Crystal record: ReAlGe (P4/nmm)

This crystal was derived from ReAlSi (P4/nmm) by replacing Si by Ge.

Method
The geometry is from r2SCAN (VASP, 500 eV cutoff) under symmetry constraints. Single-point runs followed with the hybrid HSE06 (VASP). Values from PBEsol (VASP) follow a separate relaxation.

Computing times, on virtual CPUs of a shared AMD EPYC server
Method | k-points | One run
r2SCAN (VASP) | 11×11×5 | 1.7 min on 1 CPU
PBEsol (VASP) | 11×11×5 | 67 s on 1 CPU
LAK (VASP) | 11×11×5 | 3.4 min on 1 CPU
r2SCAN-L (VASP) | 11×11×5 | 83 s on 1 CPU
M05-2X (VASP) | 6×6×3 | 16 min on 12 CPUs
HSE06 (VASP) | 6×6×3 | 9.8 min on 12 CPUs
One run is the wall time to compute the 6-atom cell from scratch, at fixed geometry with those k-points, plus any analysis of its bands, orbitals and charges, which differs between methods.

Spin-orbit coupling is left out of the properties listed below, though the crystal holds Re. For the thermal conductivity, force constants were fitted to randomly displaced supercells, with k-meshes of their own, for the phonons' Boltzmann equation with three-phonon, four-phonon and isotope scattering. The crystal is perfect, ordered and at its 0 K volume, and conduction and scattering by electrons are left out. With r2SCAN or PBEsol, half of about 90 measured crystals came within a fifth and nine in ten within a factor of 2, not counting the softest and most anharmonic, for which no value is given. Where no program gave Born charges under r2SCAN, PBEsol's were used, which in eleven tests changed a value by up to 4%. A learned potential lacks long-range dipole forces, and is typically 10 to 25% from DFT.

Structure
The crystal is tetragonal, P4/nmm (No. 129, origin choice 1), with a = 3.246 Å, c = 8.155 Å. Its sites are Al 2c (0, 1/2, 0.416); Ge 2c (0, 1/2, 0.092); Re 2c (1/2, 0, 0.243).

Stability
At 0 K, r2SCAN finds no imaginary vibration at the zone centre.

Properties
Method | Band gap (eV) | Formation energy (eV/atom) | Volume per atom (Å³) | Mean lattice thermal conductivity at 300 K (W/(m K))
r2SCAN | 0.40 | −0.248 | 14.32 | 18.2
HSE06 | 0.83 | n/a | n/a | n/a
PBEsol | 0.18 | −0.252 | 14.27 | 16.6

In r2SCAN the gap is indirect; the valence edge is mainly Re d; the conduction edge is mainly Re d. M05-2X typically makes a semiconductor's gap 2.1 eV too wide. The hybrid M05-2X in the program VASP disagrees on the band gap, giving 3.47 eV.